Relaxed structures: BP

A uniaxial stress strained BP along [11-20]. Positive strain is tensile. The atoms and the rest of the lattice relaxed, so that the only stress is the imposed one.

BP (P63mc), +1% uniaxial strain along [11-20], relaxed in r2SCAN (VASP):
{"group": "Cmc2_1", "cell": {"a": 3.22, "b": 5.514, "c": 5.288}, "sites": [["B", "4a", 0, 0.333, 0.0002], ["P", "4a", 0, 0.333, 0.6256]]}

BP (P63mc), +1% uniaxial strain along [11-20], relaxed in PBEsol (VASP):
{"group": "Cmc2_1", "cell": {"a": 3.212, "b": 5.5, "c": 5.273}, "sites": [["B", "4a", 0, 0.3329, 0.0002], ["P", "4a", 0, 0.333, 0.6256]]}

BP (P63mc), +2% uniaxial strain along [11-20], relaxed in r2SCAN (VASP):
{"group": "Cmc2_1", "cell": {"a": 3.251, "b": 5.507, "c": 5.286}, "sites": [["B", "4a", 0, 0.3326, 0.0003], ["P", "4a", 0, 0.3327, 0.6255]]}

BP (P63mc), +2% uniaxial strain along [11-20], relaxed in PBEsol (VASP):
{"group": "Cmc2_1", "cell": {"a": 3.244, "b": 5.492, "c": 5.27}, "sites": [["B", "4a", 0, 0.3325, 0.0004], ["P", "4a", 0, 0.3326, 0.6254]]}

BP (P63mc), +3% uniaxial strain along [11-20], relaxed in r2SCAN (VASP):
{"group": "Cmc2_1", "cell": {"a": 3.283, "b": 5.5, "c": 5.285}, "sites": [["B", "4a", 0, 0.3323, 0.0005], ["P", "4a", 0, 0.3324, 0.6253]]}

BP (P63mc), +3% uniaxial strain along [11-20], relaxed in PBEsol (VASP):
{"group": "Cmc2_1", "cell": {"a": 3.275, "b": 5.483, "c": 5.268}, "sites": [["B", "4a", 0, 0.3321, 0.0006], ["P", "4a", 0, 0.3323, 0.6252]]}

BP (P63mc), +3% uniaxial strain along [11-20], other dimensions held, relaxed in r2SCAN (VASP):
{"group": "Cmc2_1", "cell": {"a": 3.283, "b": 5.521, "c": 5.29}, "sites": [["B", "4a", 0, 0.3325, 0.0005], ["P", "4a", 0, 0.3325, 0.6253]]}

BP (P63mc), +3% uniaxial strain along [11-20], other dimensions held, relaxed in PBEsol (VASP):
{"group": "Cmc2_1", "cell": {"a": 3.275, "b": 5.508, "c": 5.275}, "sites": [["B", "4a", 0, 0.3323, 0.0006], ["P", "4a", 0, 0.3324, 0.6252]]}
